Relaxed structures: CuNbSe3

In CuNbSe3, a fraction x of the Cu atoms was replaced by Li. Every composition used one cell of 10 atoms with 2 of these sites, and the atoms and the lattice relaxed.

LiCuNb2Se6 (R3), relaxed in PBEsol (GPAW):
{"group": "R3", "cell": {"a": 6.276, "c": 17.754}, "sites": [["Cu", "3a", 0, 0, 0.1617], ["Li", "3a", 0, 0, 0.8391], ["Nb", "3a", 0, 0, 0.3295], ["Nb", "3a", 0, 0, 0.6702], ["Se", "9b", 0.0036, 0.3351, 0.084], ["Se", "9b", 0.0057, 0.6689, 0.2492]]}

LiNbSe3 (R-3), relaxed in r2SCAN (VASP):
{"group": "R-3", "cell": {"a": 6.508, "c": 18.599}, "sites": [["Li", "6c", 0, 0, 0.1512], ["Nb", "6c", 0, 0, 0.32], ["Se", "18f", 0.0038, 0.3536, 0.0801]]}

LiNbSe3 (R-3), relaxed in PBEsol (GPAW):
{"group": "R-3", "cell": {"a": 6.369, "c": 18.413}, "sites": [["Li", "6c", 0, 0, 0.1572], ["Nb", "6c", 0, 0, 0.3225], ["Se", "18f", 0.0065, 0.3474, 0.0805]]}
